Relaxed structures: Zn2In2O5

In Zn2In2O5, every Zn atom was replaced by Mg or Cd. Each began in the structure of Zn2In2O5, and the atoms and the lattice relaxed within its symmetry.

Zn2In2O5 (P63/mmc), relaxed in PBE (VASP):
{"group": "P6_3/mmc", "cell": {"a": 3.477, "c": 23.166}, "sites": [["In", "2a", 0, 0, 0], ["In", "2d", "1/3", "2/3", 0.75], ["O", "2c", "1/3", "2/3", 0.25], ["O", "4f", "1/3", "2/3", 0.0448], ["O", "4f", "1/3", "2/3", 0.6546], ["Zn", "4f", "1/3", "2/3", 0.1306]]}

Cd2In2O5 (P63/mmc), held on the lattice of Zn2In2O5, relaxed in PBE (VASP):
{"group": "P6_3/mmc", "cell": {"a": 3.477, "c": 23.166}, "sites": [["Cd", "4f", "1/3", "2/3", 0.1303], ["In", "2a", 0, 0, 0], ["In", "2d", "1/3", "2/3", 0.75], ["O", "2c", "1/3", "2/3", 0.25], ["O", "4f", "1/3", "2/3", 0.0393], ["O", "4f", "1/3", "2/3", 0.6599]]}
